Relaxed structures: Cs2SCl4Br2

In Cs2SCl4Br2, every Cs atom was replaced by K, Rb or Tl. Each began in the structure of Cs2SCl4Br2, and the atoms and the lattice relaxed within its symmetry.

Cs2SCl4Br2 (I4/mmm), relaxed in HSE06 (VASP):
{"group": "I4/mmm", "cell": {"a": 7.593, "c": 10.342}, "sites": [["Br", "4e", 0, 0, 0.2401], ["Cl", "8h", 0.215, 0.215, 0], ["Cs", "4d", 0, 0.5, 0.25], ["S", "2a", 0, 0, 0]]}

Cs2SCl4Br2 (I4/mmm), relaxed in PBEsol (VASP):
{"group": "I4/mmm", "cell": {"a": 7.4, "c": 9.974}, "sites": [["Br", "4e", 0, 0, 0.2496], ["Cl", "8h", 0.2216, 0.2216, 0], ["Cs", "4d", 0, 0.5, 0.25], ["S", "2a", 0, 0, 0]]}

Cs2SCl4Br2 (I4/mmm), relaxed in r2SCAN (VASP):
{"group": "I4/mmm", "cell": {"a": 7.513, "c": 10.116}, "sites": [["Br", "4e", 0, 0, 0.2484], ["Cl", "8h", 0.22, 0.22, 0], ["Cs", "4d", 0, 0.5, 0.25], ["S", "2a", 0, 0, 0]]}

Cs2SCl4Br2 (I4/mmm), relaxed in LDA (GPAW):
{"group": "I4/mmm", "cell": {"a": 7.202, "c": 9.546}, "sites": [["Br", "4e", 0, 0, 0.2594], ["Cl", "8h", 0.2267, 0.2267, 0], ["Cs", "4d", 0, 0.5, 0.25], ["S", "2a", 0, 0, 0]]}

K2SCl4Br2 (I4/mmm), relaxed in PBEsol (VASP):
{"group": "I4/mmm", "cell": {"a": 6.961, "c": 9.839}, "sites": [["Br", "4e", 0, 0, 0.2517], ["Cl", "8h", 0.2346, 0.2346, 0], ["K", "4d", 0, 0.5, 0.25], ["S", "2a", 0, 0, 0]]}

K2SCl4Br2 (I4/mmm), relaxed in r2SCAN (VASP):
{"group": "I4/mmm", "cell": {"a": 7.016, "c": 9.992}, "sites": [["Br", "4e", 0, 0, 0.2497], ["Cl", "8h", 0.2343, 0.2343, 0], ["K", "4d", 0, 0.5, 0.25], ["S", "2a", 0, 0, 0]]}

Rb2SCl4Br2 (I4/mmm), relaxed in PBEsol (VASP):
{"group": "I4/mmm", "cell": {"a": 7.14, "c": 9.841}, "sites": [["Br", "4e", 0, 0, 0.2522], ["Cl", "8h", 0.2293, 0.2293, 0], ["Rb", "4d", 0, 0.5, 0.25], ["S", "2a", 0, 0, 0]]}

Rb2SCl4Br2 (I4/mmm), relaxed in r2SCAN (VASP):
{"group": "I4/mmm", "cell": {"a": 7.212, "c": 9.995}, "sites": [["Br", "4e", 0, 0, 0.2504], ["Cl", "8h", 0.2287, 0.2287, 0], ["Rb", "4d", 0, 0.5, 0.25], ["S", "2a", 0, 0, 0]]}

Tl2SCl4Br2 (I4/mmm), relaxed in LDA (GPAW):
{"group": "I4/mmm", "cell": {"a": 6.708, "c": 9.633}, "sites": [["Br", "4e", 0, 0, 0.2555], ["Cl", "8h", 0.2419, 0.2419, 0], ["S", "2a", 0, 0, 0], ["Tl", "4d", 0, 0.5, 0.25]]}

Tl2SCl4Br2 (I4/mmm), held on the lattice of Cs2SCl4Br2, relaxed in HSE06 (VASP):
{"group": "I4/mmm", "cell": {"a": 7.593, "c": 10.346}, "sites": [["Br", "4e", 0, 0, 0.2403], ["Cl", "8h", 0.2154, 0.2154, 0], ["S", "2a", 0, 0, 0], ["Tl", "4d", 0, 0.5, 0.25]]}

Tl2SCl4Br2 (I4/mmm), held on the lattice of Cs2SCl4Br2, relaxed in PBEsol (VASP):
{"group": "I4/mmm", "cell": {"a": 7.4, "c": 9.974}, "sites": [["Br", "4e", 0, 0, 0.25], ["Cl", "8h", 0.2221, 0.2221, 0], ["S", "2a", 0, 0, 0], ["Tl", "4d", 0, 0.5, 0.25]]}

Tl2SCl4Br2 (I4/mmm), held on the lattice of Cs2SCl4Br2, relaxed in r2SCAN (VASP):
{"group": "I4/mmm", "cell": {"a": 7.513, "c": 10.117}, "sites": [["Br", "4e", 0, 0, 0.2487], ["Cl", "8h", 0.2205, 0.2205, 0], ["S", "2a", 0, 0, 0], ["Tl", "4d", 0, 0.5, 0.25]]}
